Be2Cd3SSe4 (Imm2)

Be2Cd3SSe4 was built from Mg2Cd3SSe4 (Imm2; itself made from CdSe by substitution) by replacing Mg by Be.

How was it computed?
We optimised the atoms and lattice with plane-wave PBEsol in VASP, keeping the symmetry. We then ran the hybrid HSE06 (VASP) on the result. For comparison we relaxed it with the machine-learned potential PET-MAD-S 1.6+D3(BJ) and r2SCAN (VASP).

Computing times, on virtual CPUs of a shared Intel Xeon server
Method | k-points | One run
PBEsol (VASP) | 6×6×6 | 2.7 min on 1 CPU
r2SCAN (VASP) | 6×6×6 | 1.9 min on 8 CPUs
HSE06 (VASP) | 3×3×3 | 2.3 min on 12 CPUs
PET-MAD-S 1.6+D3(BJ) | n/a | under 1 s on 1 CPU
One run is the wall time to compute the 10-atom cell from scratch, at fixed geometry with those k-points, plus any analysis of its bands, orbitals and charges, which differs between methods.

The formation energy's elemental references include the S8 molecule.

What does the calculation predict?
Property | Method and value
Band gap (eV) | PBEsol gives 1.28, HSE06 gives 2.41, r2SCAN gives 1.81
Formation energy (eV/atom) | PBEsol gives −0.620, PET-MAD-S 1.6+D3(BJ) gives −0.801
Volume per atom (Å³) | PBEsol gives 22.47, PET-MAD-S 1.6+D3(BJ) gives 22.49, r2SCAN gives 22.99
Mean static permittivity | PBEsol gives 9.9
Bulk modulus (GPa) | PBEsol gives 61, PET-MAD-S 1.6+D3(BJ) gives 60, r2SCAN gives 60
Harmonic-mean electron mass (m_e) | PBEsol gives 0.145
Harmonic-mean hole mass (m_e) | PBEsol gives 0.70
Long-wavelength refractive index | PBEsol gives 2.62

In PBEsol the gap is nearly direct; the valence edge is mainly Se p and S p.

What is known of its stability?
At 0 K, PBEsol finds no imaginary vibration at the zone centre.

Where are the atoms?
The crystal is orthorhombic, Imm2 (No. 44), with a = 3.942 Å, b = 20.282 Å, c = 5.621 Å. Its sites are Be 4d (0, 0.2924, 0.015); S 2a (0, 0, 0.207); Se 4d (0, 0.3874, 0.207), 4d (0, 0.2138, 0.297); Cd 4d (0, 0.1113, 0.011), 2b (1/2, 0, 0.481). Be has 4 Se at 2.21 to 2.32 Å.